Crystal record: Cs3CuS (P63/mmc)

Cs3CuS was built from Cs3CuO (P63/mmc; itself made from Cs3AuO by substitution) by replacing O by S.

How was it computed?
PBEsol: plane-wave DFT (VASP), gave the structure
HSE06: hybrid DFT (VASP), at the PBEsol geometry
SevenNet-l3i5: machine-learned potential, relaxed for itself

Computing times, on virtual CPUs of a shared server
Method | k-points | One run
PBEsol (VASP) | 4×4×4 | 2.8 min on 2 CPUs
HSE06 (VASP) | 2×2×2 | 6 min on 4 CPUs
SevenNet-l3i5 | n/a | under 1 s on 1 CPU
One run is the wall time to compute the 10-atom cell from scratch, at fixed geometry with those k-points, plus any analysis of its bands, orbitals and charges, which differs between methods.

A machine-learned potential finds that this structure, once disturbed, distorts and gains at least 31 meV per atom. The HSE06 k-mesh misses a band edge, which was reached by a step of 0.14 eV along the PBEsol bands. The formation energy's elemental references include the S8 molecule.

Where are the atoms?
The crystal is hexagonal (P63/mmc). Its primitive cell in POSCAR format:
Cs3CuS
1.0
8.3499 0 0
-4.1749 7.2312 0
0 0 8.3858
S Cu Cs
2 2 6
Direct
0 0 0
0 0 0.5
0.6667 0.3333 0.25
0.3333 0.6667 0.75
0.1686 0.3371 0.25
0.8314 0.1686 0.75
0.3371 0.1686 0.75
0.6629 0.8314 0.25
0.1686 0.8314 0.25
0.8314 0.6629 0.75

What does the calculation predict?
Band gap (eV): PBEsol gives 1.73, HSE06 gives 2.32
Formation energy (eV/atom): PBEsol gives −0.271, SevenNet-l3i5 gives −0.232
Volume per atom (Å³): PBEsol gives 50.63, SevenNet-l3i5 gives 47.95
Mean electronic permittivity: PBEsol gives 4.30

In PBEsol the gap is indirect; the valence edge is mainly S p.

What is known of its stability?
At 0 K, PBEsol finds it unstable, with imaginary vibration at the zone centre (down to 40i cm⁻¹).